Relaxed structures: HfTi2C

Films of HfTi2C with (100) faces were cut to different thicknesses. Each has the bulk's composition, and bare surfaces. Indices refer to the conventional cell of the ordered crystal (Cmmm). The in-plane lattice was held at the bulk's, and all atoms relaxed.

HfTi2C (Cmmm), relaxed in r2SCAN+SOC:
{"group": "Cmmm", "cell": {"a": 4.612, "b": 8.761, "c": 3.088}, "sites": [["C", "2b", 0, 0.5, 0], ["Hf", "2a", 0, 0, 0], ["Ti", "4j", 0, 0.3388, 0.5]]}

The (100) surface of HfTi2C (Cmmm), 4.6 Å film, relaxed in r2SCAN:
8
Lattice="3.088 0 0 0 8.7614 0 0 0 15.2886" pbc="T T F"
C 0 0 6.306
Ti 1.544 1.379 6.533
Ti 1.544 7.383 6.533
Hf 0 4.381 6.714
Hf 0 0 8.574
Ti 1.544 3.002 8.756
Ti 1.544 5.759 8.756
C 0 4.381 8.983

The (100) surface of HfTi2C (Cmmm), 4.6 Å film, relaxed in PBEsol:
8
Lattice="3.0613 0 0 0 8.67 0 0 0 15.2886" pbc="T T F"
C 0 0 6.295
Ti 1.531 1.373 6.532
Ti 1.531 7.297 6.532
Hf 0 4.335 6.739
Hf 0 0 8.55
Ti 1.531 2.962 8.756
Ti 1.531 5.708 8.756
C 0 4.335 8.994

The (100) surface of HfTi2C (Cmmm), 4.6 Å film, relaxed in r2SCAN+SOC:
8
Lattice="3.0876 0 0 0 8.7609 0 0 0 15.2886" pbc="T T F"
C 0 0 6.305
Ti 1.544 1.379 6.533
Ti 1.544 7.382 6.533
Hf 0 4.38 6.716
Hf 0 0 8.572
Ti 1.544 3.001 8.756
Ti 1.544 5.76 8.756
C 0 4.38 8.983

The (100) surface of HfTi2C (Cmmm), 6.9 Å film, relaxed in r2SCAN:
12
Lattice="3.088 0 0 0 8.7614 0 0 0 17.5771" pbc="T T F"
C 0 0 6.388
Ti 1.544 1.382 6.521
Ti 1.544 7.379 6.521
Hf 0 4.381 6.634
Hf 0 0 8.789
Ti 1.544 2.956 8.789
C 0 4.381 8.789
Ti 1.544 5.805 8.789
Hf 0 4.381 10.943
Ti 1.544 1.382 11.056
Ti 1.544 7.379 11.056
C 0 0 11.189

The (100) surface of HfTi2C (Cmmm), 6.9 Å film, relaxed in PBEsol:
12
Lattice="3.0613 0 0 0 8.67 0 0 0 17.5771" pbc="T T F"
C 0 0 6.415
Ti 1.531 1.382 6.538
Ti 1.531 7.288 6.538
Hf 0 4.335 6.644
Hf 0 0 8.789
Ti 1.531 2.919 8.789
C 0 4.335 8.789
Ti 1.531 5.751 8.789
Hf 0 4.335 10.933
Ti 1.531 1.382 11.039
Ti 1.531 7.288 11.039
C 0 0 11.162

The (100) surface of HfTi2C (Cmmm), 6.9 Å film, relaxed in r2SCAN+SOC:
12
Lattice="3.0876 0 0 0 8.7609 0 0 0 17.5771" pbc="T T F"
C 0 0 6.389
Ti 1.544 1.382 6.522
Ti 1.544 7.378 6.522
Hf 0 4.38 6.636
Hf 0 0 8.789
Ti 1.544 2.955 8.789
C 0 4.38 8.789
Ti 1.544 5.806 8.789
Hf 0 4.38 10.941
Ti 1.544 1.382 11.055
Ti 1.544 7.378 11.055
C 0 0 11.188

The (100) surface of HfTi2C (Cmmm), 9.2 Å film, relaxed in r2SCAN:
16
Lattice="3.088 0 0 0 8.7614 0 0 0 19.8656" pbc="T T F"
C 0 0 6.341
Ti 1.544 1.377 6.51
Ti 1.544 7.384 6.51
Hf 0 4.381 6.671
Hf 0 0 8.727
Ti 1.544 2.966 8.768
Ti 1.544 5.795 8.768
C 0 4.381 8.853
C 0 0 11.013
Ti 1.544 1.414 11.097
Hf 0 4.381 11.139
Ti 1.544 7.347 11.097
Hf 0 0 13.195
Ti 1.544 3.003 13.356
Ti 1.544 5.758 13.356
C 0 4.381 13.524

The (100) surface of HfTi2C (Cmmm), 9.2 Å film, relaxed in PBEsol:
16
Lattice="3.0613 0 0 0 8.67 0 0 0 19.8656" pbc="T T F"
C 0 0 6.369
Ti 1.531 1.379 6.527
Ti 1.531 7.291 6.527
Hf 0 4.335 6.702
Hf 0 0 8.723
Ti 1.531 2.928 8.793
Ti 1.531 5.742 8.793
C 0 4.335 8.876
C 0 0 10.99
Ti 1.531 1.407 11.073
Hf 0 4.335 11.142
Ti 1.531 7.263 11.073
Hf 0 0 13.164
Ti 1.531 2.956 13.339
Ti 1.531 5.714 13.339
C 0 4.335 13.497

The (100) surface of HfTi2C (Cmmm), 9.2 Å film, relaxed in r2SCAN+SOC:
16
Lattice="3.0876 0 0 0 8.7609 0 0 0 19.8656" pbc="T T F"
C 0 0 6.344
Ti 1.544 1.378 6.512
Ti 1.544 7.383 6.512
Hf 0 4.38 6.674
Hf 0 0 8.727
Ti 1.544 2.966 8.77
Ti 1.544 5.795 8.77
C 0 4.38 8.855
C 0 0 11.011
Ti 1.544 1.414 11.096
Hf 0 4.38 11.139
Ti 1.544 7.346 11.096
Hf 0 0 13.191
Ti 1.544 3.002 13.354
Ti 1.544 5.759 13.354
C 0 4.38 13.521

The (100) surface of HfTi2C (Cmmm), 11.4 Å film, relaxed in r2SCAN:
20
Lattice="3.088 0 0 0 8.7614 0 0 0 22.1542" pbc="T T F"
C 0 0 6.345
Ti 1.544 1.375 6.505
Ti 1.544 7.386 6.505
Hf 0 4.381 6.639
Hf 0 0 8.737
Ti 1.544 2.963 8.752
C 0 4.381 8.812
Ti 1.544 5.798 8.752
C 0 0 11.077
Ti 1.544 1.406 11.077
Hf 0 4.381 11.077
Ti 1.544 7.356 11.077
C 0 4.381 13.343
Hf 0 0 13.417
Ti 1.544 2.963 13.402
Ti 1.544 5.798 13.402
Hf 0 4.381 15.515
Ti 1.544 1.375 15.65
Ti 1.544 7.386 15.65
C 0 0 15.809

The (100) surface of HfTi2C (Cmmm), 11.4 Å film, relaxed in PBEsol:
20
Lattice="3.0613 0 0 0 8.67 0 0 0 22.1542" pbc="T T F"
C 0 0 6.391
Ti 1.531 1.376 6.54
Ti 1.531 7.294 6.54
Hf 0 4.335 6.666
Hf 0 0 8.758
Ti 1.531 2.926 8.777
C 0 4.335 8.829
Ti 1.531 5.744 8.777
C 0 0 11.077
Ti 1.531 1.401 11.077
Hf 0 4.335 11.077
Ti 1.531 7.269 11.077
C 0 4.335 13.325
Hf 0 0 13.396
Ti 1.531 2.926 13.377
Ti 1.531 5.744 13.377
Hf 0 4.335 15.488
Ti 1.531 1.376 15.614
Ti 1.531 7.294 15.614
C 0 0 15.763

The (100) surface of HfTi2C (Cmmm), 11.4 Å film, relaxed in r2SCAN+SOC:
20
Lattice="3.0876 0 0 0 8.7609 0 0 0 22.1542" pbc="T T F"
C 0 0 6.348
Ti 1.544 1.376 6.508
Ti 1.544 7.385 6.508
Hf 0 4.38 6.643
Hf 0 0 8.738
Ti 1.544 2.963 8.755
C 0 4.38 8.814
Ti 1.544 5.798 8.755
C 0 0 11.077
Ti 1.544 1.406 11.077
Hf 0 4.38 11.077
Ti 1.544 7.355 11.077
C 0 4.38 13.34
Hf 0 0 13.416
Ti 1.544 2.963 13.399
Ti 1.544 5.798 13.399
Hf 0 4.38 15.511
Ti 1.544 1.376 15.646
Ti 1.544 7.385 15.646
C 0 0 15.806
